NiC3P4 (I-42m)

This crystal was built from NiSi3P4 (I-42m) by replacing Si by C.

We optimised the atoms and lattice with plane-wave PBEsol in VASP, keeping the symmetry. For comparison we relaxed it with the machine-learned potential MACE-MPA-0.

Computing times, on virtual CPUs of a shared server
Method | k-points | One run
PBEsol (VASP) | 10×10×10 | 3.2 min on 1 CPU
MACE-MPA-0 | n/a | under 1 s on 1 CPU
One run is the wall time to compute the 8-atom cell from scratch, at fixed geometry with those k-points, plus any analysis of its bands, orbitals and charges, which differs between methods.

The density of states is a broadened average over interpolated bands, and can be 20% or more from the value at the Fermi level itself. The properties listed below are for a state with no moment on Ni. The formation energy's elemental references include diamond-cubic C and orthorhombic P.

The crystal is tetragonal (I-42m). Its primitive cell in extended XYZ format, in Å:
8
Lattice="-2.2478 2.2478 4.4351 2.2478 -2.2478 4.4351 2.2478 2.2478 -4.4351" pbc="T T T"
C 2.248 0 2.218
C 0 0 4.435
C 0 2.248 2.218
P 1.07 1.07 3.325
P 1.178 1.178 -1.11
P -1.07 1.07 5.545
P 1.07 -1.07 5.545
Ni 0 0 0

At 0 K, MACE-MPA-0 finds no imaginary vibration in a supercell of 64 atoms. In PBEsol it is unstable against its elements.

Property | Method and value
Formation energy (eV/atom) | PBEsol gives 0.340, MACE-MPA-0 gives 0.348
Volume per atom (Å³) | PBEsol gives 11.20, MACE-MPA-0 gives 11.36
Bulk modulus (GPa) | MACE-MPA-0 gives 120
Density of states at E_F (states/eV per atom) | PBEsol gives 0.04

It has no band gap in PBEsol.